Crystal record: NiCuAl (F-43m)

NiCuAl was modelled from RuCuAl (I-4m2; itself made from Al2Cu by substitution) by replacing Ru by Ni.

Quantum ESPRESSO relaxed the cell in PBEsol, with GBRV 1.5 ultrasoft PBEsol pseudopotentials, cutoffs of 45 Ry for the orbitals and 360 Ry for the density, and Gaussian smearing of 0.1 eV. A copy was also relaxed with the machine-learned potential PET-OMat-S and LDA (GPAW).

Computing times, on virtual CPUs of a shared server
Method | k-points | One run
PBEsol (Quantum ESPRESSO) | 12×12×12 | 2 min on 1 CPU
LDA (GPAW) | 12×12×12 | not given
PET-OMat-S | n/a | under 1 s on 1 CPU
One run is the wall time to compute the 3-atom cell from scratch, at fixed geometry with those k-points, plus any analysis of its bands, orbitals and charges, which differs between methods.

A machine-learned potential finds that this structure, once disturbed, distorts and gains at least 359 meV per atom. The density of states is a broadened average over interpolated bands, and can be 20% or more from the value at the Fermi level itself. The properties listed below are for a state with no moment on Ni. The Fermi velocity is from interpolated bands, which at times puts it 10 to 20% too low.

data_NiCuAl
_symmetry_space_group_name_H-M 'F-43m'
_symmetry_Int_Tables_number 216
_cell_length_a 5.494
_cell_length_b 5.494
_cell_length_c 5.494
_cell_angle_alpha 90
_cell_angle_beta 90
_cell_angle_gamma 90
loop_
_atom_site_label
_atom_site_fract_x
_atom_site_fract_y
_atom_site_fract_z
Al1 0.25 0.25 0.75
Cu1 0 0 0.5
Ni1 0.25 0.25 0.25

Property | PBEsol | PET-OMat-S | LDA
Formation energy (eV/atom) | 0.049 | 0.014 | 0.019
Volume per atom (Å³) | 13.82 | 14.25 | 13.38
Density of states at E_F (states/eV per atom) | 0.53 | n/a | 0.51
Mean Fermi velocity (10⁵ m/s) | 7.2 | n/a | 7.4

It has no band gap in PBEsol.

At 0 K, PET-OMat-S finds almost no stiffness against one strain. In PBEsol it is unstable against its elements.